Crystal record: W4AlGeC2 (P-6m2)

W4AlGeC2 was modelled from Nb4AlGeC2 (P-6m2) by replacing Nb by W.

r2SCAN: meta-GGA DFT (our DFT code), gave the structure
HSE06: hybrid DFT (our DFT code), relaxed for itself
PBEsol: plane-wave DFT (our DFT code), relaxed for itself
PET-OMat-S: machine-learned potential, relaxed for itself

Computing times, on virtual CPUs of a shared AMD EPYC server
Method | k-points | One run
r2SCAN (our DFT code) | 14×14×3 | 49 s on 1 CPU
PBEsol (our DFT code) | 14×14×3 | 28 s on 1 CPU
SCAN (GPAW) | 14×14×3 | not given
mBEEF (VASP) | 14×14×3 | not given
HSEsol (our DFT code) | 11×11×3 | 50 s on 4 CPUs
HSE06 (our DFT code) | 11×11×3 | 55 s on 4 CPUs
PET-OMat-S | n/a | under 1 s on 1 CPU
One run is the wall time to compute the 8-atom cell from scratch, at fixed geometry with those k-points, plus any analysis of its bands, orbitals and charges, which differs between methods.

The formation energy's elemental references include diamond-cubic C. HSE06 tends to make a metal's bands too wide and its moments too large, so a GGA is often nearer to measurement. The density of states is a broadened average over interpolated bands, and can be 20% or more from the value at the Fermi level itself.

The crystal is hexagonal (P-6m2). Its primitive cell in extended XYZ format, in Å:
8
Lattice="3.0751 0 0 -1.5376 2.6631 0 0 0 12.9789" pbc="T T T"
C 1.538 0.888 3.315
C 1.538 0.888 9.664
Al 0 0 0
Ge 0 1.775 6.489
W 0 0 4.492
W 0 0 8.487
W 0 1.775 2.158
W 0 1.775 10.82

Property | r2SCAN | HSE06 | PBEsol | PET-OMat-S
Formation energy (eV/atom) | 0.110 | 0.122 | 0.035 | 0.070
Volume per atom (Å³) | 13.29 | 13.20 | 13.14 | 13.50
Bulk modulus (GPa) | 226 | 234 | 228 | 206
Density of states at E_F (states/eV per atom) | 0.54 | 0.42 | 0.56 | n/a
Shear modulus (GPa) | 96 | 104 | 98 | 76
Debye temperature from elasticity (K) | 375 | 391 | 380 | 336
Highest phonon at Γ (cm⁻¹) | n/a | 636 | 625 | 582

It has no band gap in r2SCAN, and the states at the Fermi level are mainly W d. It has none in HSEsol or HSE06 either.

At 0 K, PBEsol finds no imaginary vibration at the zone centre. In r2SCAN it is unstable against its elements.